Relaxed structures: Sr2CuO3

In Sr2CuO3, one O atom in 15 (next to 2 Cu) was replaced by P, Cl or Se. All runs used one cell of 30 atoms, in which the atoms and the lattice relaxed.

Sr2CuO3 (Immm), relaxed in HISS:
{"group": "Immm", "cell": {"a": 3.486, "b": 3.924, "c": 12.556}, "sites": [["Cu", "2a", 0, 0, 0], ["O", "2d", 0, 0.5, 0], ["O", "4i", 0, 0, 0.1535], ["Sr", "4i", 0, 0, 0.3528]]}

P substituting for O (next to 2 Cu) in Sr2CuO3 (Immm), 1 in 15, relaxed in r2SCAN:
{"group": "C2/m", "cell": {"a": 11.441, "b": 12.644, "c": 8.419, "beta": 130.95}, "sites": [["Cu", "2c", 0, 0, 0.5], ["Cu", "4i", 0.1072, 0.5, 0.9122], ["Cu", "4i", 0.2145, 0, 0.3309], ["O", "4h", 0, 0.1555, 0.5], ["O", "4i", 0.0807, 0.5, 0.3762], ["O", "4i", 0.2065, 0, 0.7936], ["O", "8j", 0.1053, 0.347, 0.9085], ["O", "8j", 0.2121, 0.1532, 0.3307], ["P", "2a", 0, 0, 0], ["Sr", "4h", 0, 0.3568, 0.5], ["Sr", "8j", 0.1002, 0.1543, 0.8716], ["Sr", "8j", 0.1942, 0.3519, 0.2981]]}

P substituting for O (next to 2 Cu) in Sr2CuO3 (Immm), 1 in 15, relaxed in PBEsol:
{"group": "C2/m", "cell": {"a": 11.364, "b": 12.554, "c": 8.343, "beta": 130.89}, "sites": [["Cu", "2c", 0, 0, 0.5], ["Cu", "4i", 0.107, 0.5, 0.9117], ["Cu", "4i", 0.2139, 0, 0.3302], ["O", "4h", 0, 0.1562, 0.5], ["O", "4i", 0.0822, 0.5, 0.3783], ["O", "4i", 0.2057, 0, 0.7924], ["O", "8j", 0.1051, 0.3462, 0.9076], ["O", "8j", 0.2095, 0.1537, 0.3266], ["P", "2a", 0, 0, 0], ["Sr", "4h", 0, 0.3568, 0.5], ["Sr", "8j", 0.1009, 0.1543, 0.8725], ["Sr", "8j", 0.1941, 0.3521, 0.298]]}

P substituting for O (next to 2 Cu) in Sr2CuO3 (Immm), 1 in 15, relaxed in HSE06 (doubtful: the cells may be in different spin or electronic states, so their differences needn't come from the stated change):
{"group": "C2/m", "cell": {"a": 11.349, "b": 12.405, "c": 8.753, "beta": 130.24}, "sites": [["Cu", "2d", 0, 0.5, 0.5], ["Cu", "4i", 0.1262, 0, 0.3351], ["Cu", "4i", 0.1977, 0.5, 0.0905], ["O", "4h", 0, 0.3444, 0.5], ["O", "4i", 0.0921, 0.5, 0.8192], ["O", "4i", 0.2059, 0, 0.6408], ["O", "8j", 0.136, 0.1517, 0.3493], ["O", "8j", 0.1986, 0.3482, 0.0924], ["P", "2a", 0, 0, 0], ["Sr", "4h", 0, 0.1421, 0.5], ["Sr", "8j", 0.1071, 0.351, 0.3014], ["Sr", "8j", 0.2393, 0.1533, 0.1461]]}

P substituting for O (next to 2 Cu) in Sr2CuO3 (Immm), 1 in 15, relaxed in HISS (doubtful: the cells may be in different spin or electronic states, so their differences needn't come from the stated change):
{"group": "C2/m", "cell": {"a": 11.274, "b": 12.347, "c": 8.734, "beta": 129.83}, "sites": [["Cu", "2d", 0, 0.5, 0.5], ["Cu", "4i", 0.1271, 0, 0.3352], ["Cu", "4i", 0.1988, 0.5, 0.0925], ["O", "4h", 0, 0.3445, 0.5], ["O", "4i", 0.0938, 0.5, 0.8263], ["O", "4i", 0.2061, 0, 0.6427], ["O", "8j", 0.1375, 0.1515, 0.3498], ["O", "8j", 0.2006, 0.349, 0.0948], ["P", "2a", 0, 0, 0], ["Sr", "4h", 0, 0.1422, 0.5], ["Sr", "8j", 0.1075, 0.3509, 0.3024], ["Sr", "8j", 0.2411, 0.1535, 0.1488]]}

Cl substituting for O (next to 2 Cu) in Sr2CuO3 (Immm), 1 in 15, relaxed in r2SCAN:
{"group": "C2/m", "cell": {"a": 11.332, "b": 12.733, "c": 8.247, "beta": 130.01}, "sites": [["Cl", "2a", 0, 0, 0], ["Cu", "2c", 0, 0, 0.5], ["Cu", "4i", 0.1086, 0.5, 0.9104], ["Cu", "4i", 0.2208, 0, 0.3377], ["O", "4h", 0, 0.1577, 0.5], ["O", "4i", 0.0833, 0.5, 0.3764], ["O", "4i", 0.1982, 0, 0.796], ["O", "8j", 0.106, 0.3455, 0.9071], ["O", "8j", 0.2073, 0.1546, 0.3181], ["Sr", "4h", 0, 0.3557, 0.5], ["Sr", "8j", 0.0998, 0.1553, 0.8777], ["Sr", "8j", 0.1967, 0.3526, 0.2988]]}

Cl substituting for O (next to 2 Cu) in Sr2CuO3 (Immm), 1 in 15, relaxed in PBEsol:
{"group": "C2/m", "cell": {"a": 11.256, "b": 12.608, "c": 8.204, "beta": 129.95}, "sites": [["Cl", "2a", 0, 0, 0], ["Cu", "2c", 0, 0, 0.5], ["Cu", "4i", 0.1087, 0.5, 0.9102], ["Cu", "4i", 0.2193, 0, 0.3366], ["O", "4h", 0, 0.1579, 0.5], ["O", "4i", 0.0839, 0.5, 0.3775], ["O", "4i", 0.1982, 0, 0.7953], ["O", "8j", 0.1061, 0.3451, 0.9068], ["O", "8j", 0.2067, 0.1548, 0.3182], ["Sr", "4h", 0, 0.3559, 0.5], ["Sr", "8j", 0.0996, 0.1551, 0.8771], ["Sr", "8j", 0.1965, 0.3525, 0.2986]]}

Cl substituting for O (next to 2 Cu) in Sr2CuO3 (Immm), 1 in 15, relaxed in HSE06 (doubtful: the cells may be in different spin or electronic states, so their differences needn't come from the stated change):
{"group": "C2/m", "cell": {"a": 11.198, "b": 12.428, "c": 8.774, "beta": 129.64}, "sites": [["Cl", "2a", 0, 0, 0], ["Cu", "2c", 0, 0, 0.5], ["Cu", "4i", 0.1111, 0.5, 0.91], ["Cu", "4i", 0.2147, 0, 0.3547], ["O", "4h", 0, 0.1572, 0.5], ["O", "4i", 0.0627, 0.5, 0.3537], ["O", "4i", 0.219, 0, 0.82], ["O", "8j", 0.1092, 0.3469, 0.9059], ["O", "8j", 0.2103, 0.1544, 0.3476], ["Sr", "4h", 0, 0.3581, 0.5], ["Sr", "8j", 0.0876, 0.1539, 0.8481], ["Sr", "8j", 0.1964, 0.3519, 0.3036]]}

Se substituting for O (next to 2 Cu) in Sr2CuO3 (Immm), 1 in 15, relaxed in r2SCAN:
{"group": "C2/m", "cell": {"a": 11.367, "b": 12.605, "c": 8.66, "beta": 130.97}, "sites": [["Cu", "2c", 0, 0, 0.5], ["Cu", "4i", 0.111, 0.5, 0.9159], ["Cu", "4i", 0.2184, 0, 0.3481], ["O", "4h", 0, 0.1573, 0.5], ["O", "4i", 0.0769, 0.5, 0.371], ["O", "4i", 0.2028, 0, 0.7892], ["O", "8j", 0.1087, 0.3457, 0.9121], ["O", "8j", 0.2138, 0.1524, 0.3469], ["Se", "2a", 0, 0, 0], ["Sr", "4h", 0, 0.3579, 0.5], ["Sr", "8j", 0.0942, 0.1551, 0.8556], ["Sr", "8j", 0.1914, 0.3512, 0.2948]]}

Se substituting for O (next to 2 Cu) in Sr2CuO3 (Immm), 1 in 15, relaxed in PBEsol:
{"group": "C2/m", "cell": {"a": 11.29, "b": 12.493, "c": 8.613, "beta": 130.93}, "sites": [["Cu", "2c", 0, 0, 0.5], ["Cu", "4i", 0.1111, 0.5, 0.9159], ["Cu", "4i", 0.2174, 0, 0.3481], ["O", "4h", 0, 0.1577, 0.5], ["O", "4i", 0.0769, 0.5, 0.3714], ["O", "4i", 0.2028, 0, 0.7889], ["O", "8j", 0.1087, 0.3453, 0.9117], ["O", "8j", 0.2128, 0.1528, 0.3464], ["Se", "2a", 0, 0, 0], ["Sr", "4h", 0, 0.3579, 0.5], ["Sr", "8j", 0.0942, 0.155, 0.8554], ["Sr", "8j", 0.1912, 0.3511, 0.295]]}

Se substituting for O (next to 2 Cu) in Sr2CuO3 (Immm), 1 in 15, relaxed in HSE06:
{"group": "C2/m", "cell": {"a": 11.333, "b": 12.54, "c": 8.672, "beta": 130.09}, "sites": [["Cu", "2d", 0, 0.5, 0.5], ["Cu", "4i", 0.1325, 0, 0.3495], ["Cu", "4i", 0.1965, 0.5, 0.0858], ["O", "4h", 0, 0.342, 0.5], ["O", "4i", 0.088, 0.5, 0.7992], ["O", "4i", 0.2058, 0, 0.6331], ["O", "8j", 0.1379, 0.1518, 0.3511], ["O", "8j", 0.198, 0.3457, 0.0892], ["Se", "2a", 0, 0, 0], ["Sr", "4h", 0, 0.1419, 0.5], ["Sr", "8j", 0.1054, 0.3508, 0.2968], ["Sr", "8j", 0.2431, 0.1547, 0.1503]]}

Se substituting for O (next to 2 Cu) in Sr2CuO3 (Immm), 1 in 15, relaxed in HISS (doubtful: the cells may differ in a second way, such as a distortion that only some of them made, so their differences needn't come from the stated change):
{"group": "C2/m", "cell": {"a": 11.243, "b": 12.414, "c": 8.683, "beta": 129.06}, "sites": [["Cu", "2d", 0, 0.5, 0.5], ["Cu", "4i", 0.1343, 0, 0.3486], ["Cu", "4i", 0.2022, 0.5, 0.0954], ["O", "4h", 0, 0.344, 0.5], ["O", "4i", 0.0938, 0.5, 0.823], ["O", "4i", 0.2051, 0, 0.6363], ["O", "8j", 0.1418, 0.1524, 0.3542], ["O", "8j", 0.2066, 0.3473, 0.1001], ["Se", "2a", 0, 0, 0], ["Sr", "4h", 0, 0.1426, 0.5], ["Sr", "8j", 0.1083, 0.351, 0.3019], ["Sr", "8j", 0.2465, 0.154, 0.1546]]}
